Relaxed structures: Fe3Co2Ni

Films of Fe3Co2Ni with (110) faces were cut to different thicknesses. Each has the bulk's composition, and bare surfaces. The in-plane lattice was held at the bulk's, and all atoms relaxed.

The (110) surface of Fe3Co2Ni (P4/mmm), 4.1 Å film, spin-polarized, relaxed in PBE (VASP):
12
Lattice="8.4059 0 0 0 4.0529 0 0 0 15.0265" pbc="T T F"
Fe 2.763 2.026 6.447
Fe 5.643 2.026 6.447
Fe 0 2.026 6.486
Co 1.411 0 6.641
Co 6.995 0 6.641
Ni 4.203 0 6.659
Co 1.411 2.026 8.386
Ni 4.203 2.026 8.367
Co 6.995 2.026 8.386
Fe 0 0 8.54
Fe 2.763 0 8.579
Fe 5.643 0 8.579

The (110) surface of Fe3Co2Ni (P4/mmm), 6.1 Å film, spin-polarized, relaxed in PBE (VASP):
18
Lattice="8.4059 0 0 0 4.0529 0 0 0 17.0529" pbc="T T F"
Fe 2.765 2.026 6.447
Fe 5.641 2.026 6.447
Fe 0 2.026 6.49
Co 1.411 0 6.612
Ni 4.203 0 6.607
Co 6.995 0 6.612
Fe 0 0 8.526
Fe 2.777 0 8.526
Fe 5.628 0 8.526
Co 1.422 2.026 8.526
Ni 4.203 2.026 8.526
Co 6.984 2.026 8.526
Co 1.411 0 10.44
Ni 4.203 0 10.446
Co 6.995 0 10.44
Fe 0 2.026 10.563
Fe 2.765 2.026 10.606
Fe 5.641 2.026 10.606

The (110) surface of Fe3Co2Ni (P4/mmm), 8.1 Å film, spin-polarized, relaxed in PBE (VASP):
24
Lattice="8.4059 0 0 0 4.0529 0 0 0 19.0794" pbc="T T F"
Fe 2.747 2.026 6.393
Fe 5.659 2.026 6.393
Fe 0 2.026 6.498
Ni 4.203 0 6.598
Co 1.417 0 6.657
Co 6.989 0 6.657
Ni 4.203 2.026 8.341
Fe 0 0 8.547
Co 1.43 2.026 8.503
Co 6.976 2.026 8.503
Fe 2.824 0 8.569
Fe 5.582 0 8.569
Fe 0 2.026 10.532
Fe 2.824 2.026 10.511
Fe 5.582 2.026 10.511
Co 1.43 0 10.577
Co 6.976 0 10.577
Ni 4.203 0 10.738
Co 1.417 2.026 12.423
Co 6.989 2.026 12.423
Ni 4.203 2.026 12.481
Fe 0 0 12.582
Fe 2.747 0 12.686
Fe 5.659 0 12.686
